Relaxed structures: ZrTa8AlC6

Biaxial strain was applied to ZrTa8AlC6 in the (0001) plane. Positive strain is tensile. The atoms and the rest of the lattice relaxed, so that the only stress is the imposed one.

ZrTa8AlC6 (P-6m2), -1.6% biaxial strain in the (0001) plane, relaxed in PBEsol (VASP):
{"group": "P-6m2", "cell": {"a": 3.062, "c": 25.126}, "sites": [["Al", "1f", "2/3", "1/3", 0.5], ["C", "2g", 0, 0, 0.2577], ["C", "2h", "1/3", "2/3", 0.362], ["C", "2i", "2/3", "1/3", 0.1523], ["Ta", "2g", 0, 0, 0.1043], ["Ta", "2g", 0, 0, 0.4105], ["Ta", "2h", "1/3", "2/3", 0.2042], ["Ta", "2i", "2/3", "1/3", 0.3106], ["Zr", "1c", "1/3", "2/3", 0]]}

ZrTa8AlC6 (P-6m2), -0.8% biaxial strain in the (0001) plane, relaxed in PBEsol (VASP):
{"group": "P-6m2", "cell": {"a": 3.087, "c": 24.991}, "sites": [["Al", "1f", "2/3", "1/3", 0.5], ["C", "2g", 0, 0, 0.2577], ["C", "2h", "1/3", "2/3", 0.3621], ["C", "2i", "2/3", "1/3", 0.1524], ["Ta", "2g", 0, 0, 0.1044], ["Ta", "2g", 0, 0, 0.4104], ["Ta", "2h", "1/3", "2/3", 0.2042], ["Ta", "2i", "2/3", "1/3", 0.3107], ["Zr", "1c", "1/3", "2/3", 0]]}

ZrTa8AlC6 (P-6m2), +0.8% biaxial strain in the (0001) plane, relaxed in PBEsol (VASP):
{"group": "P-6m2", "cell": {"a": 3.137, "c": 24.724}, "sites": [["Al", "1f", "2/3", "1/3", 0.5], ["C", "2g", 0, 0, 0.2579], ["C", "2h", "1/3", "2/3", 0.3624], ["C", "2i", "2/3", "1/3", 0.1526], ["Ta", "2g", 0, 0, 0.1047], ["Ta", "2g", 0, 0, 0.4105], ["Ta", "2h", "1/3", "2/3", 0.2044], ["Ta", "2i", "2/3", "1/3", 0.3109], ["Zr", "1c", "1/3", "2/3", 0]]}

ZrTa8AlC6 (P-6m2), +1.6% biaxial strain in the (0001) plane, relaxed in PBEsol (VASP):
{"group": "P-6m2", "cell": {"a": 3.162, "c": 24.591}, "sites": [["Al", "1f", "2/3", "1/3", 0.5], ["C", "2g", 0, 0, 0.2581], ["C", "2h", "1/3", "2/3", 0.3626], ["C", "2i", "2/3", "1/3", 0.1527], ["Ta", "2g", 0, 0, 0.1049], ["Ta", "2g", 0, 0, 0.4105], ["Ta", "2h", "1/3", "2/3", 0.2045], ["Ta", "2i", "2/3", "1/3", 0.3111], ["Zr", "1c", "1/3", "2/3", 0]]}

ZrTa8AlC6 (P-6m2), +1.6% biaxial strain in the (0001) plane, other dimensions held, relaxed in PBEsol (VASP):
{"group": "P-6m2", "cell": {"a": 3.162, "c": 24.857}, "sites": [["Al", "1f", "2/3", "1/3", 0.5], ["C", "2g", 0, 0, 0.2581], ["C", "2h", "1/3", "2/3", 0.3621], ["C", "2i", "2/3", "1/3", 0.153], ["Ta", "2g", 0, 0, 0.1055], ["Ta", "2g", 0, 0, 0.4099], ["Ta", "2h", "1/3", "2/3", 0.2046], ["Ta", "2i", "2/3", "1/3", 0.3109], ["Zr", "1c", "1/3", "2/3", 0]]}
